Computed properties of ScHf2Ir3 (P4/mmm)

This crystal was modelled from ScHf2Rh3 (P4/mmm) by replacing Rh by Ir.

Method
The geometry is from r2SCAN (our DFT code, 500 eV cutoff) under symmetry constraints. Values from the hybrid HSE06 (our DFT code) follow a separate relaxation.

Computing times, on virtual CPUs of a shared AMD EPYC server
Method | k-points | One run
r2SCAN (our DFT code) | 11×11×4 | 52 s on 1 CPU
r2SCAN+SOC (our DFT code) | 11×11×4 | 59 s on 2 CPUs
TM (VASP) | 11×11×4 | not given
HISS (our DFT code) | 9×9×3 | 44 s on 4 CPUs
HSE06 (our DFT code) | 9×9×3 | 45 s on 4 CPUs
One run is the wall time to compute the 6-atom cell from scratch, at fixed geometry with those k-points, plus any analysis of its bands, orbitals and charges, which differs between methods.

The plasma energy is the unscreened one, from the bands' slopes on the Fermi surface, which was sampled on a fine grid of its own, and not on the k-mesh. It is not the plasmon's energy, which is shifted by transitions between bands. Among metals that have been measured, Drude fits to optical data mostly come within 10% of such values for simple and noble metals. They are up to about 40% lower for transition metals and their compounds, and lower still for strongly correlated ones. The mean over directions is a root mean square, and can be far from the value in any one direction: here the values in the basal plane and along c differ by a factor of up to 1.9. Spin-orbit coupling can matter with Hf and Ir: in tests on metals with 5d elements, it lowered the plasma energy by 5% typically and 17% at most. The product ρλ of resistivity and mean free path follows from the Fermi surface alone, which was sampled on a fine grid of its own, and not on the k-mesh. It assumes one mean free path λ for all electrons, and gives neither ρ nor λ by itself. The smaller it is, the less resistivity a thin film's or wire's surfaces add. As a guide to real films it is rough: among metals that have been measured, fits to resistivity against thickness match it for some, and are larger for most, at times tenfold. The mean over directions is a harmonic one, and can be far from the value in any one direction: here the values in the basal plane and along c differ by a factor of up to 2.7. Spin-orbit coupling can matter with Hf and Ir: in tests on W and Pt, it raised ρλ by 10 to 25%. HSE06 tends to make a metal's bands too wide and its moments too large, so a GGA is often nearer to measurement.

Structure
The crystal is tetragonal (P4/mmm). Its primitive cell in POSCAR format:
ScHf2Ir3
1.0
3.1171 0 0
0 3.1171 0
0 0 10.566
Sc Ir Hf
1 3 2
Direct
0 0 0
0.5 0.5 0.5
0.5 0.5 0.1673
0.5 0.5 0.8327
0 0 0.3296
0 0 0.6704

Properties
Property | Method and value
Formation energy (eV/atom) | r2SCAN gives −1.028, HSE06 gives −1.099
Volume per atom (Å³) | r2SCAN gives 17.11, HSE06 gives 17.09
Drude plasma energy (mean over directions), in eV | r2SCAN gives 4.86
Resistivity times mean free path, ρλ (mean over directions), in 10⁻¹⁶ Ω m² | r2SCAN gives 12.58

It has no band gap in r2SCAN, and the states at the Fermi level are mainly Hf d and Ir d. It has none in HISS or HSE06 either.

Stability
At 0 K, PBEsol in our DFT code finds an imaginary vibration in a supercell of 192 atoms, which may only come from too few k-points, though the hybrid HISS in our DFT code finds no imaginary vibration at the zone centre.